Cu2CoSe3 (P-6m2)

The starting structure is that of CuSe (P6_3/mmc), with 1/3 of the Cu replaced by Co in one ordered arrangement.

Structure relaxed by PBE in a DFT program. Also run on that structure: the hybrid HSE06. Relaxed separately: the machine-learned potential MACE-MPA-0.

Computing times, on virtual CPUs of a shared Intel Xeon (Granite Rapids) server
Method | k-points | One run
PBE | 9×9×2 | 1.8 min on 6 CPUs
HSE06 | 5×5×1 | 2.6 min on 8 CPUs
MACE-MPA-0 | n/a | under 1 s on 1 CPU
One run is the wall time to compute the 12-atom cell from scratch, at fixed geometry with those k-points, plus any analysis of its bands, orbitals and charges, which differs between methods.

A machine-learned potential finds that this structure, once disturbed, distorts and gains at least 37 meV per atom. The density of states is a broadened average over interpolated bands, and can be 20% or more from the value at the Fermi level itself. Bulk Cu2CoSe3 was computed with parallel spins. At its relaxed geometry under PBE, the lower of two antiparallel starts ends within 15 meV per magnetic atom, so the true order is left open.

The crystal is hexagonal, P-6m2 (No. 187), with a = 3.985 Å, c = 17.528 Å. Its sites are Co 2i (2/3, 1/3, 0.3656); Cu 1e (2/3, 1/3, 0), 1d (1/3, 2/3, 1/2), 2h (1/3, 2/3, 0.1426); Se 1f (2/3, 1/3, 1/2), 1c (1/3, 2/3, 0), 2g (0, 0, 0.3241), 2g (0, 0, 0.1811).

Property | PBE | HSE06 | MACE-MPA-0
Formation energy (eV/atom) | −0.036 | n/a | −0.051
Spin moment per atom (μB) | 0.32 | 0.42 | n/a
Volume per atom (Å³) | 20.09 | n/a | 19.76
Density of states within 0.4 eV of E_F (states/eV per atom) | 0.59 | n/a | n/a

It has no band gap in PBE, and the states at the Fermi level are mainly Se p and Co d. r2SCAN in a DFT program has no result, as its electronic state failed the program's own checks.

At 0 K, MACE-MPA-0 finds it unstable, with imaginary vibration at the zone centre (down to 97i cm⁻¹).